Crystal record: VAg4Cd (Cmc21)

The starting structure is that of MnCu4In (Cmc21), with Mn replaced by V, In replaced by Cd, and Cu replaced by Ag.

VASP relaxed the atoms and the lattice in PBE, with PBE PAW potentials (V_pv, Ag, Cd), a 520 eV cutoff, Gaussian smearing of 0.1 eV and 5×3×3 k-points along the computed cell's own vectors. The spins are collinear and spin–orbit coupling is left out, so no moment has an orbital part. An atom's moment is the part within a sphere round it, so the atoms' moments needn't add up to the cell's. In a test, such moments on V to Ni lay typically 0.2 to 0.4 μB from measured ordered moments. In a test, a search of spin orders like the one below ended with antiparallel spins for three in four known antiferromagnets, and with parallel ones for seven in eight ferromagnets.

Computing times, on virtual CPUs of a shared server
Method | k-points | Work | Runs | Total CPU time
PBE (VASP) | 5×3×3 | 1 cell of 24 atoms, relaxed | 26 | 15 h
A total includes any relaxation, mostly from another method's geometry, and further runs for band edges, spin states, other properties or references, whose cells and meshes can differ.

A machine-learned potential finds that the relaxed structure, once disturbed, distorts and gains about 41 meV per atom or more. The PBE formation energy is against the pure elements, each relaxed by the same method, and has no fitted corrections. In a test on known compounds, such values lay typically 0.05 eV per atom from measured enthalpies, and over 0.18 in one case of ten.

Net spin moment of the 24-atom cell: PBE gives 0.00 μB
Formation energy: PBE gives 0.268 eV/atom
Volume: PBE gives 18.61 Å³ per atom

In PBE the state given has antiparallel spins that cancel, and no gap or one of under 0.1 eV. Its spins started with sizes of 2.5 μB on V. The cell was doubled to hold this order. The crystal was first relaxed from a start with parallel spins, and two other patterns of signs were then tried at that geometry. The lower lay 25 meV per atom of V below the first state, so it was relaxed in its turn and is the one given. The first had parallel spins, with a net moment of 13.85 μB for this cell. An order that wasn't tried may lie lower. The relaxation kept the symmetry of the atoms and their starting spins. Any distortions of under 0.02 Å were then averaged out.

As the formation energy is positive, the crystal is unstable against its elements in this method.

The crystal is orthorhombic (Cmc21). Its 24-atom cell in POSCAR format:
VAg4Cd
1.0
-2.8252 4.8933 0
0 0 -8.4217
-8.1266 -4.6919 0
V Ag Cd
4 16 4
Direct
0 0.3986 0.6295
0.5 0.8986 0.8705
0.5 0.3986 0.1295
0 0.8986 0.3705
0.2517 0.214 0.8847
0.5 0.3396 0.6427
0.7483 0.214 0.8847
0.2483 0.714 0.6153
0 0.8396 0.8573
0.7517 0.714 0.6153
0.5 0.5178 0.4014
0 0.0178 0.0986
0.7517 0.214 0.3847
0 0.3396 0.1427
0.2483 0.214 0.3847
0.7483 0.714 0.1153
0.5 0.8396 0.3573
0.2517 0.714 0.1153
0 0.5178 0.9014
0.5 0.0178 0.5986
0 0.0621 0.6399
0.5 0.5621 0.8601
0.5 0.0621 0.1399
0 0.5621 0.3601

Spin moments in μB, in the same order of atoms:
PBE: 2.67 −2.67 −2.67 2.67 −0.01 0.04 −0.01 0.01 −0.04 0.01 −0.03 0.03 0.01 −0.04 0.01 −0.01 0.04 −0.01 0.03 −0.03 0.03 −0.03 −0.03 0.03